W2OF8 (C2/m)

The starting structure is a calculated one from the Alexandria database (agm006032322).

Our DFT code relaxed the cell in r2SCAN+rVV10, with our DFT code's soft PAW datasets, plane waves to 500 eV, Gaussian smearing of 0.1 eV. That geometry also served for the hybrid HSE06 (our DFT code). A copy was also relaxed with rVV10 (our DFT code).

Computing times, on virtual CPUs of a shared AMD EPYC server
Method | k-points | One run
r2SCAN+rVV10 (our DFT code) | 6×6×5 | 52 s on 1 CPU
rVV10 (our DFT code) | 6×6×5 | 34 s on 1 CPU
r2SCAN (our DFT code) | 6×6×5 | 39 s on 1 CPU
v2-sregTM (VASP) | 6×6×5 | not given
HISS (our DFT code) | 4×4×3 | 77 s on 1 CPU
HSE06 (our DFT code) | 4×4×3 | 76 s on 1 CPU
One run is the wall time to compute the 11-atom cell from scratch, at fixed geometry with those k-points, plus any analysis of its bands, orbitals and charges, which differs between methods.

Spin-orbit coupling is left out of the properties listed below, though the crystal holds W. The density of states is a broadened average over interpolated bands, and can be 20% or more from the value at the Fermi level itself.

Property | Method and value
Band gap (eV) | r2SCAN+rVV10 gives 0.18, HSE06 gives 1.06, rVV10 gives 0.00
Formation energy (eV/atom) | r2SCAN+rVV10 gives −2.652, rVV10 gives −2.563
Volume per atom (Å³) | r2SCAN+rVV10 gives 15.14, rVV10 gives 15.58
Density of states within 0.4 eV of E_F (states/eV per atom) | rVV10 gives 0.49
Highest phonon at Γ (cm⁻¹) | r2SCAN+rVV10 gives 857, rVV10 gives 802

The hybrid HISS in our DFT code disagrees on the band gap, giving 1.61 eV. Local-orbital LDA in the program SIESTA disagrees on the volume per atom, giving 13.72 Å³.

At 0 K, r2SCAN+rVV10 finds no imaginary vibration at the zone centre, though rVV10 finds almost no stiffness against one strain.

data_W2OF8
_symmetry_space_group_name_H-M 'C2/m'
_symmetry_Int_Tables_number 12
_cell_length_a 5.881
_cell_length_b 8.686
_cell_length_c 6.521
_cell_angle_alpha 90
_cell_angle_beta 90.87
_cell_angle_gamma 90
loop_
_atom_site_label
_atom_site_fract_x
_atom_site_fract_y
_atom_site_fract_z
O1 0 0.5 0.5
F1 0.6951 0 0.0752
F2 0.0887 0 0.3146
F3 0.4084 0.2091 0.2005
W1 0.39 0 0.2343